Relaxed structures: Ba2LaTaO6

The amount of Rb in Ba2LaTaO6 was varied, by putting it in place of one Ba atom in cells of 60, 40 and 20 atoms. In each cell the atoms and the lattice relaxed.

Rb substituting for Ba in Ba2LaTaO6 (C2/m), 8.33% Rb, spin-polarized, relaxed in r2SCAN:
60
Lattice="10.5482 0 0.01 5.2741 9.1546 0.005 3.4423 0 10.0898" pbc="T T T"
La 5.265 3.055 0.015
La 10.539 6.1 0.02
La 0.024 0 0.054
O 2.205 0 1.027
O 7.41 3.194 1.039
O 12.684 5.96 1.044
Ba 7.01 0 1.282
Ba 12.292 3.097 1.318
Ba 7.018 6.058 1.313
O 9.797 1.783 1.453
O 15.071 7.371 1.458
O 4.647 1.37 1.551
O 4.509 4.595 1.638
O 9.783 4.559 1.643
O 9.921 7.784 1.556
Ta 3.524 0 2.516
Ta 8.758 3.075 2.537
Ta 14.032 6.08 2.542
O 2.578 1.473 3.44
O 7.681 1.66 3.414
O 12.955 7.494 3.419
O 7.852 7.682 3.445
O 7.642 4.462 3.5
O 12.916 4.693 3.505
Rb 10.523 0 3.758
Ba 5.23 3.022 3.758
Ba 10.504 6.133 3.763
O 4.886 0 4.012
O 10.065 3.135 4.026
O 15.339 6.02 4.031
La 7.052 0 5.01
La 12.228 3.011 5.037
La 6.954 6.143 5.032
O 3.847 3.069 6.093
O 9.121 6.085 6.098
O 9.086 0 6.232
Ba 3.496 0 6.35
Ba 8.71 3.098 6.374
Ba 13.984 6.056 6.379
O 6.272 1.659 6.576
O 6.266 4.478 6.641
O 11.54 4.677 6.646
O 11.546 7.496 6.581
O 11.583 1.406 6.67
O 16.857 7.749 6.675
Ta 10.513 0 7.579
Ta 5.21 3.046 7.564
Ta 10.484 6.109 7.569
O 4.173 1.606 8.492
O 14.675 4.424 8.536
O 9.401 4.73 8.531
O 9.447 7.549 8.497
O 9.495 1.421 8.578
O 14.769 7.733 8.583
Ba 7.004 0 8.757
Ba 12.254 3.009 8.818
Ba 6.98 6.146 8.813
O 6.553 3.02 9.044
O 11.827 6.135 9.049
O 11.87 0 9.092

Rb substituting for Ba in Ba2LaTaO6 (C2/m), 8.33% Rb, spin-polarized, relaxed in PBEsol:
60
Lattice="10.4531 0 0.0091 5.2266 9.0801 0.0045 3.4105 0 10.0389" pbc="T T T"
La 5.214 3.028 0.016
La 10.441 6.052 0.021
La 0.029 0 0.051
O 2.205 0 0.99
O 7.357 3.186 1.003
O 12.584 5.894 1.008
Ba 6.95 0 1.281
Ba 12.173 3.084 1.321
Ba 6.947 5.996 1.316
O 9.731 1.77 1.448
O 14.958 7.31 1.452
O 4.645 1.362 1.56
O 9.871 7.718 1.565
O 4.492 4.542 1.654
O 9.718 4.538 1.658
Ta 3.494 0 2.5
Ta 8.676 3.051 2.525
Ta 13.903 6.029 2.53
O 2.539 1.478 3.402
O 7.586 1.633 3.374
O 12.813 7.447 3.379
O 7.766 7.602 3.407
O 7.536 4.426 3.47
O 12.762 4.654 3.475
Rb 10.43 0 3.726
Ba 5.182 2.989 3.731
Ba 10.408 6.091 3.735
O 4.824 0 4.025
O 9.956 3.111 4.036
O 15.183 5.969 4.04
La 6.986 0 4.985
La 12.118 2.99 5.011
La 6.891 6.09 5.007
O 3.827 3.052 6.034
O 9.054 6.028 6.039
O 9.023 0 6.161
Ba 3.459 0 6.327
Ba 8.628 3.076 6.354
Ba 13.855 6.004 6.359
O 11.511 1.401 6.648
O 6.244 1.641 6.559
O 6.24 4.454 6.634
O 11.466 4.627 6.638
O 11.471 7.439 6.563
O 16.738 7.679 6.652
Ta 10.417 0 7.538
Ta 5.163 3.022 7.528
Ta 10.389 6.058 7.532
O 4.106 1.582 8.428
O 9.333 7.498 8.433
O 9.38 1.42 8.511
O 14.509 4.393 8.479
O 9.282 4.687 8.475
O 14.607 7.66 8.516
Ba 6.944 0 8.699
Ba 12.148 2.977 8.769
Ba 6.921 6.103 8.764
O 6.473 2.989 9.035
O 11.699 6.091 9.04
O 11.75 0 9.07

Rb substituting for Ba in Ba2LaTaO6 (C2/m), 12.5% Rb, spin-polarized, relaxed in r2SCAN:
40
Lattice="-3.5596 6.108 5.0396 -3.5596 -6.108 5.0396 10.5621 0 0.0059" pbc="T T T"
La 0.003 0 0.047
O 2.183 0 1.032
Ba 6.984 0 1.274
O 4.627 -1.387 1.527
O 4.627 1.387 1.527
Ta 3.525 0 2.503
O 7.705 -1.695 3.449
O 2.572 -1.471 3.421
O 2.572 1.471 3.421
O 7.705 1.695 3.449
Ba 5.243 -3.049 3.771
Rb -0.036 0 3.754
Ba 5.243 3.049 3.771
O -0.463 -3.165 3.993
O 4.893 0 3.981
O -0.463 3.165 3.993
La 1.69 -2.997 5.038
La -3.517 0 5.002
La 1.69 2.997 5.038
O 3.836 -2.955 6.09
O 3.836 2.955 6.09
O -1.49 0 6.242
Ba -1.826 -3.034 6.356
Ba 3.517 0 6.354
Ba -1.826 3.034 6.356
O -4.308 -4.337 6.5
O -4.308 4.337 6.5
O -4.308 -1.587 6.592
O -4.308 1.587 6.592
O 0.972 -1.42 6.673
O 0.972 1.42 6.673
Ta 5.21 -3.025 7.559
Ta -0.056 0 7.6
Ta 5.21 3.025 7.559
O 4.138 -1.596 8.495
O 4.138 1.596 8.495
O -1.088 -1.413 8.601
O -1.088 1.413 8.601
Ba -3.56 0 8.77
O 1.293 0 9.091

Rb substituting for Ba in Ba2LaTaO6 (C2/m), 12.5% Rb, spin-polarized, relaxed in PBEsol:
40
Lattice="-3.5284 6.0571 5.0149 -3.5284 -6.0571 5.0149 10.4667 0 0.0039" pbc="T T T"
La 0.004 0 0.043
O 2.181 0 0.997
Ba 6.923 0 1.277
O -0.715 -1.752 1.464
O 4.622 -1.38 1.538
O 4.622 1.38 1.538
O -0.715 1.752 1.464
Ta 3.495 0 2.49
O 7.603 -1.67 3.407
O 2.527 -1.475 3.383
O 2.527 1.475 3.383
O 7.603 1.67 3.407
Ba 5.195 -3.022 3.741
Rb -0.035 0 3.724
Ba 5.195 3.022 3.741
O -0.481 -3.141 4.009
O 4.825 0 4
O -0.481 3.141 4.009
La 1.673 -2.973 5.013
La -3.49 0 4.979
La 1.673 2.973 5.013
O 3.819 -2.915 6.025
O 3.819 2.915 6.025
O -1.458 0 6.173
Ba -1.816 -3.002 6.338
Ba 3.473 0 6.331
Ba -1.816 3.002 6.338
O -4.235 -1.565 6.583
O -4.235 1.565 6.583
O 0.992 -1.418 6.657
O 0.992 1.418 6.657
Ta 5.161 -2.998 7.521
Ta 5.161 2.998 7.521
Ta -0.058 0 7.563
O 4.069 -1.574 8.433
O 4.069 1.574 8.433
O -1.113 -1.409 8.539
O -1.113 1.409 8.539
Ba -3.525 0 8.718
O 1.263 0 9.076

Rb substituting for Ba in Ba2LaTaO6 (C2/m), 25% Rb, spin-polarized, relaxed in r2SCAN:
20
Lattice="0 -6.0846 0 1.7519 3.0423 5.0662 -10.6172 0 -0.0507" pbc="T T T"
La -0.019 0 0.032
O -8.465 0 1.033
Ba -8.82 -3.042 1.248
O -3.236 -3.042 1.185
Ba -3.585 0 1.343
O -6.015 -4.689 1.48
O -0.754 -4.407 1.539
O -0.754 -1.677 1.539
O -6.015 -1.395 1.48
Ta -7.106 0 2.485
Ta -1.667 -3.042 2.59
O -2.907 -1.657 3.41
O -8.015 -1.466 3.439
O -8.015 1.466 3.439
O -2.907 1.657 3.41
Ba -5.374 -3.042 3.7
Rb 0.037 0 3.828
O -5.684 0 3.935
O -0.466 -3.042 4.08
La -3.577 0 4.984

Rb substituting for Ba in Ba2LaTaO6 (C2/m), 25% Rb, spin-polarized, relaxed in PBEsol:
20
Lattice="0 -6.0558 0 1.7163 3.0279 5.0345 -10.4835 0 -0.0218" pbc="T T T"
La -0.039 0 0.013
O -8.345 0 0.999
O -3.216 -3.028 1.201
Ba -8.733 -3.028 1.264
Ba -3.538 0 1.349
O -5.918 -4.671 1.51
O -0.71 -4.39 1.535
O -0.71 -1.666 1.535
O -5.918 -1.385 1.51
Ta -1.689 -3.028 2.539
Ta -7.034 0 2.489
O -2.872 -1.626 3.427
O -7.955 -1.47 3.414
O -7.955 1.47 3.414
O -2.872 1.626 3.427
Ba -5.277 -3.028 3.671
Rb -0.012 0 3.807
O -5.641 0 3.961
O -0.494 -3.028 4.077
La -3.504 0 4.996
